Relaxed structures: Cu2HgSnS4

In Cu2HgSnS4, a fraction x of the Sn atoms was replaced by Ge. Every composition used one cell of 16 atoms with 2 of these sites, and the atoms and the lattice relaxed.

Cu2HgSnS4 (Fmm2), relaxed in r2SCAN (VASP):
{"group": "Fmm2", "cell": {"a": 7.906, "b": 7.914, "c": 10.918}, "sites": [["Cu", "8b", 0.25, 0.25, 0.2498], ["Hg", "4a", 0, 0, 0.0001], ["S", "8c", 0, 0.2395, 0.3589], ["S", "8d", 0.2395, 0, 0.6413], ["Sn", "4a", 0, 0, 0.5]]}

Cu2HgSnS4 (Fmm2), relaxed in PBEsol (VASP):
{"group": "Fmm2", "cell": {"a": 7.839, "b": 7.842, "c": 10.868}, "sites": [["Cu", "8b", 0.25, 0.25, 0.25], ["Hg", "4a", 0, 0, 0.0001], ["S", "8c", 0, 0.2418, 0.3572], ["S", "8d", 0.2416, 0, 0.6428], ["Sn", "4a", 0, 0, 0.4999]]}

Cu2HgGeS4 (Fmm2), relaxed in r2SCAN (VASP):
{"group": "Fmm2", "cell": {"a": 7.791, "b": 7.794, "c": 10.489}, "sites": [["Cu", "8b", 0.25, 0.25, 0.25], ["Ge", "4a", 0, 0, 0.4998], ["Hg", "4a", 0, 0, 0.0002], ["S", "8c", 0, 0.2248, 0.3649], ["S", "8d", 0.2246, 0, 0.6351]]}

Cu2HgGeS4 (Fmm2), relaxed in PBEsol (VASP):
{"group": "Fmm2", "cell": {"a": 7.726, "b": 7.729, "c": 10.452}, "sites": [["Cu", "8b", 0.25, 0.25, 0.25], ["Ge", "4a", 0, 0, 0.4999], ["Hg", "4a", 0, 0, 0.0002], ["S", "8c", 0, 0.227, 0.3634], ["S", "8d", 0.2268, 0, 0.6365]]}
